Crystal record: SnPb4SeTe4 (I4/mmm)

This crystal was modelled from SnGe4SeTe4 (I4/mmm; itself made from GeTe by substitution) by replacing Ge by Pb.

Method
VASP relaxed the cell in r2SCAN, with PBE PAW potentials (Se, Sn_d, Te, Pb_d), a 500 eV cutoff, Gaussian smearing of 0.1 eV. That geometry also served for the hybrid HSE06 (VASP). A copy was also relaxed with PBEsol (VASP).

Computing times, on virtual CPUs of a shared AMD EPYC server
Method | k-points | One run
r2SCAN (VASP) | 7×7×7 | 4.1 min on 16 CPUs
PBEsol (VASP) | 7×7×7 | 3.7 min on 2 CPUs
TASK (VASP) | 7×7×7 | 5.7 min on 4 CPUs
HSE06 (VASP) | 4×4×4 | 27 min on 16 CPUs
One run is the wall time to compute the 10-atom cell from scratch, at fixed geometry with those k-points, plus any analysis of its bands, orbitals and charges, which differs between methods.

A machine-learned potential finds that this structure, once disturbed, distorts and gains at least 12 meV per atom. Spin-orbit coupling is left out of the properties listed below, though the crystal holds Pb and Te.

Properties
Property | r2SCAN | HSE06 | PBEsol
Band gap (eV) | 0.63 | 0.79 | 0.27
Formation energy (eV/atom) | −0.468 | n/a | −0.365
Volume per atom (Å³) | 33.49 | n/a | 32.12
Harmonic-mean electron mass (m_e) | 0.252 | n/a | n/a

In r2SCAN the gap is direct; the valence edge is mainly Te p and Pb s; the conduction edge is mainly Sn p and Pb p. TASK in the program VASP disagrees on the band gap, giving 1.17 eV.

Stability
At 0 K, the machine-learned potential PET-MAD-S 1.6 finds it unstable, with imaginary vibration at the zone centre (down to 91i cm⁻¹).

Structure
The crystal is tetragonal (I4/mmm). Its primitive cell in POSCAR format:
SnPb4SeTe4
1.0
0 -4.5645 0
-4.5645 0 0
2.2823 -2.2823 -16.0736
Pb Se Sn Te
4 1 1 4
Direct
0.9048 0.0952 0.1905
0.2996 0.7004 0.4008
0.7004 0.2996 0.5992
0.0952 0.9048 0.8095
0 0 0
0.5 0.5 0
0.8015 0.1985 0.397
0.1985 0.8015 0.603
0.5981 0.4019 0.8038
0.4019 0.5981 0.1962